Relaxed structures: MnFe7

Biaxial strain was applied to MnFe7 in the (001) plane. Positive strain is tensile. Indices refer to the conventional cell of the ordered crystal (P2/m). On the cubic axes of the simpler crystal in which Mn and Fe aren't told apart, (001) is of the type {211}. The atoms and the rest of the lattice relaxed, so that the only stress is the imposed one.

MnFe7 (P2/m), +1% biaxial strain in the (001) plane, spin-polarized, relaxed in PBE (GPAW):
{"group": "P2/m", "cell": {"a": 2.476, "b": 4.059, "c": 9.254, "beta": 95.45}, "sites": [["Fe", "1c", 0, 0, 0.5], ["Fe", "2m", 0.2479, 0, 0.2477], ["Fe", "2n", 0.1266, 0.5, 0.8766], ["Fe", "2n", 0.3757, 0.5, 0.6258], ["Mn", "1d", 0.5, 0, 0]]}

MnFe7 (P2/m), +2% biaxial strain in the (001) plane, spin-polarized, relaxed in PBE (GPAW):
{"group": "P2/m", "cell": {"a": 2.5, "b": 4.099, "c": 9.193, "beta": 95.97}, "sites": [["Fe", "1c", 0, 0, 0.5], ["Fe", "2m", 0.2472, 0, 0.2476], ["Fe", "2n", 0.1275, 0.5, 0.8766], ["Fe", "2n", 0.376, 0.5, 0.6259], ["Mn", "1d", 0.5, 0, 0]]}

MnFe7 (P2/m), +3% biaxial strain in the (001) plane, spin-polarized, relaxed in PBE (GPAW):
{"group": "P2/m", "cell": {"a": 2.525, "b": 4.14, "c": 9.137, "beta": 96.48}, "sites": [["Fe", "1c", 0, 0, 0.5], ["Fe", "2m", 0.2468, 0, 0.2475], ["Fe", "2n", 0.1282, 0.5, 0.8766], ["Fe", "2n", 0.3763, 0.5, 0.6259], ["Mn", "1d", 0.5, 0, 0]]}

MnFe7 (P2/m), +3% biaxial strain in the (001) plane, other dimensions held, spin-polarized, relaxed in PBE (GPAW):
{"group": "P2/m", "cell": {"a": 2.525, "b": 4.14, "c": 9.322, "beta": 95.12}, "sites": [["Fe", "1c", 0, 0, 0.5], ["Fe", "2m", 0.2468, 0, 0.2471], ["Fe", "2n", 0.1287, 0.5, 0.8769], ["Fe", "2n", 0.3766, 0.5, 0.6261], ["Mn", "1d", 0.5, 0, 0]]}
